Relaxed structures: Sn2CSe6

Hydrostatic pressure was applied to Sn2CSe6. The atoms and the lattice relaxed at each pressure.

Sn2CSe6 (C222), at 1.5 GPa, relaxed in PBEsol (GPAW):
{"group": "C222", "cell": {"a": 6.108, "b": 12.799, "c": 7.163}, "sites": [["C", "2b", 0, 0.5, 0], ["Se", "4h", 0, 0.1326, 0.5], ["Se", "8l", 0.235, 0.4314, 0.1448], ["Sn", "4k", 0.25, 0.25, 0.3073]]}

Sn2CSe6 (C222), at 3 GPa, relaxed in PBEsol (GPAW):
{"group": "C222", "cell": {"a": 5.913, "b": 12.738, "c": 7.124}, "sites": [["C", "2b", 0, 0.5, 0], ["Se", "4h", 0, 0.1298, 0.5], ["Se", "8l", 0.2398, 0.431, 0.1452], ["Sn", "4k", 0.25, 0.25, 0.3061]]}

Sn2CSe6 (C222), at 4.5 GPa, relaxed in PBEsol (GPAW):
{"group": "C222", "cell": {"a": 5.749, "b": 12.692, "c": 7.095}, "sites": [["C", "2b", 0, 0.5, 0], ["Se", "4h", 0, 0.1276, 0.5], ["Se", "8l", 0.2434, 0.4305, 0.1459], ["Sn", "4k", 0.25, 0.25, 0.3051]]}

Sn2CSe6 (C222), at 6 GPa, relaxed in PBEsol (GPAW):
{"group": "C222", "cell": {"a": 5.588, "b": 12.655, "c": 7.089}, "sites": [["C", "2b", 0, 0.5, 0], ["Se", "4h", 0, 0.1255, 0.5], ["Se", "8l", 0.2464, 0.43, 0.1468], ["Sn", "4k", 0.25, 0.25, 0.3045]]}
